Relaxed structures: MgIrPtZn

In MgIrPtZn, every Ir atom was replaced by Ni or Ag. Each began in the structure of MgIrPtZn, and the atoms and the lattice relaxed within its symmetry.

MgIrPtZn (F-43m), relaxed in LDA (GPAW):
{"group": "F-43m", "cell": {"a": 6.035}, "sites": [["Ir", "4c", 0.25, 0.25, 0.25], ["Mg", "4a", 0, 0, 0], ["Pt", "4d", 0.25, 0.25, 0.75], ["Zn", "4b", 0, 0, 0.5]]}

MgIrPtZn (F-43m), relaxed in rMS-RPBEl (VASP):
{"group": "F-43m", "cell": {"a": 6.121}, "sites": [["Ir", "4c", 0.25, 0.25, 0.25], ["Mg", "4a", 0, 0, 0], ["Pt", "4d", 0.25, 0.25, 0.75], ["Zn", "4b", 0, 0, 0.5]]}

MgIrPtZn (F-43m), relaxed in SCAN (VASP):
{"group": "F-43m", "cell": {"a": 6.046}, "sites": [["Ir", "4c", 0.25, 0.25, 0.25], ["Mg", "4a", 0, 0, 0], ["Pt", "4d", 0.25, 0.25, 0.75], ["Zn", "4b", 0, 0, 0.5]]}

MgNiPtZn (F-43m), unstable to distortion according to a learned potential, relaxed in PBEsol (our DFT code):
{"group": "F-43m", "cell": {"a": 6.006}, "sites": [["Mg", "4a", 0, 0, 0], ["Ni", "4c", 0.25, 0.25, 0.25], ["Pt", "4d", 0.25, 0.25, 0.75], ["Zn", "4b", 0, 0, 0.5]]}

MgNiPtZn (F-43m), unstable to distortion according to a learned potential, relaxed in LDA (GPAW):
{"group": "F-43m", "cell": {"a": 5.936}, "sites": [["Mg", "4a", 0, 0, 0], ["Ni", "4c", 0.25, 0.25, 0.25], ["Pt", "4d", 0.25, 0.25, 0.75], ["Zn", "4b", 0, 0, 0.5]]}

MgNiPtZn (F-43m), unstable to distortion according to a learned potential, relaxed in rMS-RPBEl (VASP):
{"group": "F-43m", "cell": {"a": 6.048}, "sites": [["Mg", "4a", 0, 0, 0], ["Ni", "4c", 0.25, 0.25, 0.25], ["Pt", "4d", 0.25, 0.25, 0.75], ["Zn", "4b", 0, 0, 0.5]]}

MgNiPtZn (F-43m), unstable to distortion according to a learned potential, relaxed in SCAN (VASP):
{"group": "F-43m", "cell": {"a": 5.972}, "sites": [["Mg", "4a", 0, 0, 0], ["Ni", "4c", 0.25, 0.25, 0.25], ["Pt", "4d", 0.25, 0.25, 0.75], ["Zn", "4b", 0, 0, 0.5]]}

MgAgPtZn (F-43m), relaxed in PBEsol (our DFT code):
{"group": "F-43m", "cell": {"a": 6.259}, "sites": [["Ag", "4c", 0.25, 0.25, 0.25], ["Mg", "4a", 0, 0, 0], ["Pt", "4d", 0.25, 0.25, 0.75], ["Zn", "4b", 0, 0, 0.5]]}

MgAgPtZn (F-43m), relaxed in LDA (GPAW):
{"group": "F-43m", "cell": {"a": 6.186}, "sites": [["Ag", "4c", 0.25, 0.25, 0.25], ["Mg", "4a", 0, 0, 0], ["Pt", "4d", 0.25, 0.25, 0.75], ["Zn", "4b", 0, 0, 0.5]]}

MgAgPtZn (F-43m), relaxed in rMS-RPBEl (VASP):
{"group": "F-43m", "cell": {"a": 6.305}, "sites": [["Ag", "4c", 0.25, 0.25, 0.25], ["Mg", "4a", 0, 0, 0], ["Pt", "4d", 0.25, 0.25, 0.75], ["Zn", "4b", 0, 0, 0.5]]}

MgAgPtZn (F-43m), relaxed in SCAN (VASP):
{"group": "F-43m", "cell": {"a": 6.229}, "sites": [["Ag", "4c", 0.25, 0.25, 0.25], ["Mg", "4a", 0, 0, 0], ["Pt", "4d", 0.25, 0.25, 0.75], ["Zn", "4b", 0, 0, 0.5]]}

MgNiPtZn (F-43m), held on the lattice of MgIrPtZn, spin-polarized, relaxed in r2SCAN (our DFT code):
{"group": "F-43m", "cell": {"a": 6.112}, "sites": [["Mg", "4a", 0, 0, 0], ["Ni", "4c", 0.25, 0.25, 0.25], ["Pt", "4d", 0.25, 0.25, 0.75], ["Zn", "4b", 0, 0, 0.5]]}

MgNiPtZn (F-43m), held on the lattice of MgIrPtZn, spin-polarized, relaxed in PBEsol (our DFT code):
{"group": "F-43m", "cell": {"a": 6.093}, "sites": [["Mg", "4a", 0, 0, 0], ["Ni", "4c", 0.25, 0.25, 0.25], ["Pt", "4d", 0.25, 0.25, 0.75], ["Zn", "4b", 0, 0, 0.5]]}

MgNiPtZn (F-43m), held on the lattice of MgIrPtZn, spin-polarized, relaxed in LDA (GPAW):
{"group": "F-43m", "cell": {"a": 6.035}, "sites": [["Mg", "4a", 0, 0, 0], ["Ni", "4c", 0.25, 0.25, 0.25], ["Pt", "4d", 0.25, 0.25, 0.75], ["Zn", "4b", 0, 0, 0.5]]}

MgNiPtZn (F-43m), held on the lattice of MgIrPtZn, spin-polarized, relaxed in rMS-RPBEl (VASP):
{"group": "F-43m", "cell": {"a": 6.121}, "sites": [["Mg", "4a", 0, 0, 0], ["Ni", "4c", 0.25, 0.25, 0.25], ["Pt", "4d", 0.25, 0.25, 0.75], ["Zn", "4b", 0, 0, 0.5]]}

MgNiPtZn (F-43m), held on the lattice of MgIrPtZn, spin-polarized, relaxed in SCAN (VASP):
{"group": "F-43m", "cell": {"a": 6.046}, "sites": [["Mg", "4a", 0, 0, 0], ["Ni", "4c", 0.25, 0.25, 0.25], ["Pt", "4d", 0.25, 0.25, 0.75], ["Zn", "4b", 0, 0, 0.5]]}
